Relaxed structures: Co2PtNi9

The amount of Cu in Co2PtNi9 was varied, by putting it in place of one Ni atom (site 1 of 4) in cells of 24 and 12 atoms. In each cell the atoms and the lattice relaxed.

Cu substituting for Ni (site 1 of 4) in Co2PtNi9 (P4/mmm), 5.56% Cu, spin-polarized, relaxed in PBEsol (VASP):
{"group": "Fmmm", "cell": {"a": 7.04, "b": 7.05, "c": 21.018}, "sites": [["Co", "16m", 0, 0.2475, 0.4176], ["Cu", "4a", 0, 0, 0], ["Ni", "4b", 0, 0, 0.5], ["Ni", "8d", 0.25, 0, 0.25], ["Ni", "8e", 0.25, 0.25, 0], ["Ni", "8i", 0, 0, 0.1612], ["Ni", "8i", 0, 0, 0.3383], ["Ni", "16j", 0.25, 0.25, 0.1616], ["Ni", "16n", 0.2491, 0, 0.4186], ["Pt", "8c", 0, 0.25, 0.25]]}

Cu substituting for Ni (site 1 of 4) in Co2PtNi9 (P4/mmm), 11.1% Cu, spin-polarized, relaxed in PBEsol (VASP):
12
Lattice="3.5181 0 0 0 3.5325 0 0 0 10.5309" pbc="T T T"
Ni 1.759 0 0
Cu 0 1.766 0
Ni 1.759 1.766 1.73
Co 0 0 1.751
Ni 1.759 0 3.41
Ni 0 1.766 3.405
Pt 0 0 5.265
Ni 1.759 1.766 5.265
Ni 1.759 0 7.121
Ni 0 1.766 7.126
Co 0 0 8.78
Ni 1.759 1.766 8.8
